Relaxed structures: Pt3Mn4

Hydrostatic pressure was applied to Pt3Mn4. The atoms and the lattice relaxed at each pressure.

Pt3Mn4 (R3), spin-polarized, not the ground state, relaxed in HSE12s (doubtful):
{"group": "R3", "cell": {"a": 7.473, "c": 7.2}, "sites": [["Mn", "3a", 0, 0, 0.9389], ["Mn", "9b", 0.1374, 0.4188, 0.0174], ["Pt", "9b", 0.0579, 0.802, 0.6546]]}

Pt3Mn4 (R3), at 5 GPa, spin-polarized, not the ground state, relaxed in PBEsol (doubtful):
{"group": "R3", "cell": {"a": 6.967, "c": 6.587}, "sites": [["Mn", "3a", 0, 0, 0.0035], ["Mn", "9b", 0.146, 0.4283, 0.9925], ["Pt", "9b", 0.0547, 0.8093, 0.658]]}

Pt3Mn4 (R3), at 5 GPa, spin-polarized, not the ground state, relaxed in r2SCAN (doubtful):
{"group": "R3", "cell": {"a": 7.252, "c": 6.786}, "sites": [["Mn", "3a", 0, 0, 0.9729], ["Mn", "9b", 0.1469, 0.429, 0.0011], ["Pt", "9b", 0.0596, 0.8115, 0.6596]]}

Pt3Mn4 (R3), at 5 GPa, spin-polarized, not the ground state, relaxed in HSE06 (doubtful):
{"group": "R3", "cell": {"a": 7.343, "c": 6.915}, "sites": [["Mn", "3a", 0, 0, 0.9641], ["Mn", "9b", 0.1449, 0.4253, 0.0054], ["Pt", "9b", 0.059, 0.8096, 0.6582]]}

Pt3Mn4 (R3), at 5 GPa, spin-polarized, not the ground state, relaxed in HSE12s (doubtful):
{"group": "R3", "cell": {"a": 7.399, "c": 7.016}, "sites": [["Mn", "3a", 0, 0, 0.9514], ["Mn", "9b", 0.141, 0.4212, 0.0109], ["Pt", "9b", 0.0591, 0.8064, 0.6569]]}

Pt3Mn4 (R3), at 10 GPa, spin-polarized, not the ground state, relaxed in PBEsol (doubtful):
{"group": "R3", "cell": {"a": 6.826, "c": 6.378}, "sites": [["Mn", "3a", 0, 0, 0.0153], ["Mn", "9b", 0.1531, 0.4408, 0.9896], ["Pt", "9b", 0.0593, 0.8106, 0.6569]]}

Pt3Mn4 (R3), at 10 GPa, spin-polarized, not the ground state, relaxed in r2SCAN (doubtful):
{"group": "R3", "cell": {"a": 7.187, "c": 6.717}, "sites": [["Mn", "3a", 0, 0, 0.9756], ["Mn", "9b", 0.147, 0.4297, 0], ["Pt", "9b", 0.0591, 0.8116, 0.6598]]}

Pt3Mn4 (R3), at 10 GPa, spin-polarized, not the ground state, relaxed in HSE06 (doubtful):
{"group": "R3", "cell": {"a": 7.262, "c": 6.825}, "sites": [["Mn", "3a", 0, 0, 0.9699], ["Mn", "9b", 0.1459, 0.4272, 0.0027], ["Pt", "9b", 0.0589, 0.8108, 0.659]]}

Pt3Mn4 (R3), at 10 GPa, spin-polarized, not the ground state, relaxed in HSE12s (doubtful):
{"group": "R3", "cell": {"a": 7.324, "c": 6.895}, "sites": [["Mn", "3a", 0, 0, 0.9609], ["Mn", "9b", 0.1436, 0.4238, 0.0066], ["Pt", "9b", 0.0593, 0.8091, 0.6581]]}

Pt3Mn4 (R3), at 15 GPa, spin-polarized, not the ground state, relaxed in PBEsol (doubtful: the cells may be in different spin or electronic states, so their differences needn't come from the stated change):
{"group": "R3", "cell": {"a": 6.779, "c": 6.305}, "sites": [["Mn", "3a", 0, 0, 0.0147], ["Mn", "9b", 0.1524, 0.4424, 0.9891], ["Pt", "9b", 0.0586, 0.81, 0.6577]]}

Pt3Mn4 (R3), at 15 GPa, spin-polarized, not the ground state, relaxed in r2SCAN (doubtful):
{"group": "R3", "cell": {"a": 7.129, "c": 6.658}, "sites": [["Mn", "3a", 0, 0, 0.9774], ["Mn", "9b", 0.1471, 0.4301, 0.9992], ["Pt", "9b", 0.0586, 0.8115, 0.6599]]}

Pt3Mn4 (R3), at 15 GPa, spin-polarized, not the ground state, relaxed in HSE06 (doubtful):
{"group": "R3", "cell": {"a": 7.199, "c": 6.743}, "sites": [["Mn", "3a", 0, 0, 0.9747], ["Mn", "9b", 0.1464, 0.4289, 0.0006], ["Pt", "9b", 0.0586, 0.8115, 0.6595]]}

Pt3Mn4 (R3), at 15 GPa, spin-polarized, not the ground state, relaxed in HSE12s (doubtful):
{"group": "R3", "cell": {"a": 7.256, "c": 6.816}, "sites": [["Mn", "3a", 0, 0, 0.9662], ["Mn", "9b", 0.1445, 0.4254, 0.0042], ["Pt", "9b", 0.0589, 0.81, 0.6587]]}

Pt3Mn4 (R3), at 20 GPa, spin-polarized, not the ground state, relaxed in PBEsol (doubtful: the cells may be in different spin or electronic states, so their differences needn't come from the stated change):
{"group": "R3", "cell": {"a": 6.744, "c": 6.268}, "sites": [["Mn", "3a", 0, 0, 0.0145], ["Mn", "9b", 0.1517, 0.4426, 0.9887], ["Pt", "9b", 0.0583, 0.8099, 0.6581]]}

Pt3Mn4 (R3), at 20 GPa, spin-polarized, not the ground state, relaxed in r2SCAN (doubtful):
{"group": "R3", "cell": {"a": 7.077, "c": 6.603}, "sites": [["Mn", "3a", 0, 0, 0.979], ["Mn", "9b", 0.1471, 0.4305, 0.9985], ["Pt", "9b", 0.0582, 0.8115, 0.6601]]}

Pt3Mn4 (R3), at 20 GPa, spin-polarized, not the ground state, relaxed in HSE06 (doubtful):
{"group": "R3", "cell": {"a": 7.144, "c": 6.685}, "sites": [["Mn", "3a", 0, 0, 0.9773], ["Mn", "9b", 0.1464, 0.4297, 0.9995], ["Pt", "9b", 0.0584, 0.8117, 0.6597]]}

Pt3Mn4 (R3), at 20 GPa, spin-polarized, not the ground state, relaxed in HSE12s (doubtful):
{"group": "R3", "cell": {"a": 7.196, "c": 6.749}, "sites": [["Mn", "3a", 0, 0, 0.9702], ["Mn", "9b", 0.145, 0.4265, 0.0025], ["Pt", "9b", 0.0584, 0.8104, 0.659]]}
